Relaxed structures: TaFePt2

One point defect at a time was put into TaFePt2: Ta vacancy; Ta-on-Pt antisite. The perfect cell has 36 atoms. Its lattice was held, and the atoms relaxed.

TaFePt2 (I4/mmm), spin-polarized, relaxed in r2SCAN:
{"group": "I4/mmm", "cell": {"a": 3.878, "c": 7.913}, "sites": [["Fe", "2b", 0, 0, 0.5], ["Pt", "4d", 0, 0.5, 0.25], ["Ta", "2a", 0, 0, 0]]}

TaFePt2 (I4/mmm), spin-polarized, relaxed in r2SCAN+rVV10:
{"group": "I4/mmm", "cell": {"a": 3.864, "c": 7.89}, "sites": [["Fe", "2b", 0, 0, 0.5], ["Pt", "4d", 0, 0.5, 0.25], ["Ta", "2a", 0, 0, 0]]}

A neutral Ta vacancy in TaFePt2 (I4/mmm), 36-atom cell, spin-polarized, relaxed in r2SCAN:
{"group": "I4/mmm", "cell": {"a": 11.634, "c": 7.913}, "sites": [["Fe", "2b", 0, 0, 0.5], ["Fe", "8h", 0.1601, 0.1601, 0], ["Fe", "8j", 0, 0.3314, 0.5], ["Pt", "4d", 0, 0.5, 0.25], ["Pt", "16k", 0.1671, 0.3329, 0.25], ["Pt", "16n", 0, 0.1654, 0.2526], ["Ta", "8h", 0.1672, 0.1672, 0.5], ["Ta", "8i", 0, 0.3318, 0]]}

A neutral Ta vacancy in TaFePt2 (I4/mmm), 36-atom cell, spin-polarized, relaxed in PBEsol:
{"group": "I4/mmm", "cell": {"a": 11.487, "c": 7.897}, "sites": [["Fe", "2b", 0, 0, 0.5], ["Fe", "8h", 0.162, 0.162, 0], ["Fe", "8j", 0, 0.3316, 0.5], ["Pt", "4d", 0, 0.5, 0.25], ["Pt", "16k", 0.1669, 0.3331, 0.25], ["Pt", "16n", 0, 0.1651, 0.2514], ["Ta", "8h", 0.1672, 0.1672, 0.5], ["Ta", "8i", 0, 0.3324, 0]]}

A neutral Ta-on-Pt antisite in TaFePt2 (I4/mmm), 36-atom cell, spin-polarized, relaxed in r2SCAN:
{"group": "I-4m2", "cell": {"a": 11.634, "c": 7.913}, "sites": [["Fe", "2b", 0, 0, 0.5], ["Fe", "8g", 0.1672, 0.1672, 0], ["Fe", "8i", 0, 0.3342, 0.498], ["Pt", "2c", 0, 0.5, 0.25], ["Pt", "8h", 0.1665, 0.3335, 0.25], ["Pt", "8h", 0.1666, 0.3334, 0.75], ["Pt", "8i", 0, 0.1662, 0.2522], ["Pt", "8i", 0, 0.1671, 0.7507], ["Ta", "2a", 0, 0, 0], ["Ta", "2d", 0, 0.5, 0.75], ["Ta", "8g", 0.168, 0.168, 0.5], ["Ta", "8i", 0, 0.3299, 0.0057]]}

A neutral Ta-on-Pt antisite in TaFePt2 (I4/mmm), 36-atom cell, spin-polarized, relaxed in PBEsol:
{"group": "I-4m2", "cell": {"a": 11.487, "c": 7.897}, "sites": [["Fe", "2d", 0, 0.5, 0.75], ["Fe", "8h", 0.1669, 0.3331, 0.25], ["Fe", "8i", 0, 0.1609, 0.7521], ["Pt", "2b", 0, 0, 0.5], ["Pt", "8g", 0.1664, 0.1664, 0], ["Pt", "8g", 0.1665, 0.1665, 0.5], ["Pt", "8i", 0, 0.3329, 0.9998], ["Pt", "8i", 0, 0.3339, 0.5026], ["Ta", "2a", 0, 0, 0], ["Ta", "2c", 0, 0.5, 0.25], ["Ta", "8h", 0.1675, 0.3325, 0.75], ["Ta", "8i", 0, 0.1719, 0.2568]]}

A neutral Ta-on-Pt antisite in TaFePt2 (I4/mmm), 36-atom cell, spin-polarized, relaxed in r2SCAN+rVV10:
{"group": "I-4m2", "cell": {"a": 11.591, "c": 7.89}, "sites": [["Fe", "2b", 0, 0, 0.5], ["Fe", "8g", 0.1672, 0.1672, 0], ["Fe", "8i", 0, 0.3344, 0.4982], ["Pt", "2c", 0, 0.5, 0.25], ["Pt", "8h", 0.1665, 0.3335, 0.25], ["Pt", "8h", 0.1666, 0.3334, 0.75], ["Pt", "8i", 0, 0.1662, 0.2522], ["Pt", "8i", 0, 0.1671, 0.7505], ["Ta", "2a", 0, 0, 0], ["Ta", "2d", 0, 0.5, 0.75], ["Ta", "8g", 0.1679, 0.1679, 0.5], ["Ta", "8i", 0, 0.3298, 0.0057]]}
